Monoclinic Sn4S2SeTe from first principles

This crystal was derived from Pb4S2SeTe (C2/m; itself made from Pb2STe by substitution) by replacing Pb by Sn.

Structure relaxed by r2SCAN in the program VASP. Relaxed separately: PBEsol (GPAW) and the machine-learned potential MACE-MPA-0.

Computing times, on virtual CPUs of a shared server
Method | k-points | One run
r2SCAN (VASP) | 9×9×5 | not given
r2SCAN (GPAW) | 9×9×5 | 12 min on 8 CPUs
PBEsol (GPAW) | 9×9×5 | 3.2 min on 8 CPUs
MACE-MPA-0 | n/a | under 1 s on 1 CPU
One run is the wall time to compute the 8-atom cell from scratch, at fixed geometry with those k-points, plus any analysis of its bands, orbitals and charges, which differs between methods.

The formation energy's elemental references include the S8 molecule.

{"space_group": "C2/m (No. 12)", "abc_angstrom": [14.093, 4.25, 7.322], "angles": [90, 99.52, 90], "sites": [["S", "4i", 0.2406, 0, 0.2414], ["Se", "2c", 0, 0, 0.5], ["Te", "2b", 0, 0.5, 0], ["Sn", "4i", 0.8613, 0, 0.1279], ["Sn", "4i", 0.371, 0, 0.6153]]}

Property | r2SCAN | PBEsol | MACE-MPA-0
Formation energy (eV/atom) | −0.347 | −0.396 | −0.374
Volume per atom (Å³) | 27.03 | 25.91 | 27.63
Bulk modulus (GPa) | n/a | n/a | 47

It has no band gap in r2SCAN. Local-orbital LDA in the program SIESTA disagrees on the formation energy, giving −0.517 eV/atom.

At 0 K, MACE-MPA-0 finds it unstable, with imaginary vibration at the zone centre (down to 37i cm⁻¹).